Cubic TaNb3Ru4Sb4 from first principles

TaNb3Ru4Sb4 was modelled from TaRuSb (F-43m) by replacing 75% of the Ta by Nb in an ordered pattern.

The geometry is from PBEsol (VASP, 450 eV cutoff) under symmetry constraints. Single-point runs followed with the hybrid HSE06 (VASP). Values from the machine-learned potential PET-OMAD-S follow a separate relaxation.

Computing times, on virtual CPUs of a shared Intel Xeon server
Method | k-points | One run
PBEsol (VASP) | 4×4×4 | 95 s on 1 CPU
HSE06 (VASP) | 2×2×2 | 71 s on 8 CPUs
PET-OMAD-S | n/a | under 1 s on 1 CPU
One run is the wall time to compute the 12-atom cell from scratch, at fixed geometry with those k-points, plus any analysis of its bands, orbitals and charges, which differs between methods.

The thermal expansion is from quasi-harmonic theory to first order, for the perfect crystal. Against 85 measured crystals, PBEsol's mean coefficient was typically 8% off in insulators and 12% in metals, mostly too low, and one time in ten a quarter off or more. The phonons were computed in supercells, with k-meshes of their own. The learned potential's expansion is only a rough guide: typically 10% off PBEsol's, and at times a third or more.

Cubic, P-43m (No. 215), with a = 6.122 Å
Ru 4e (0.250, 0.250, 0.750)
Sb 3c (0, 1/2, 1/2), 1a (0, 0, 0)
Nb 3d (0, 0, 1/2)
Ta 1b (1/2, 1/2, 1/2)

Property | Method and value
Band gap (eV) | PBEsol gives 0.30, HSE06 gives 1.02
Formation energy (eV/atom) | PBEsol gives −0.402, PET-OMAD-S gives −0.394
Volume per atom (Å³) | PBEsol gives 19.12, PET-OMAD-S gives 19.13
Mean linear thermal expansion coefficient at 300 K (10⁻⁶/K) | PBEsol gives 5.81, PET-OMAD-S gives 6.25

In PBEsol the gap is indirect; the conduction edge is mainly Nb d.

At 0 K, PBEsol finds no imaginary vibration at the zone centre.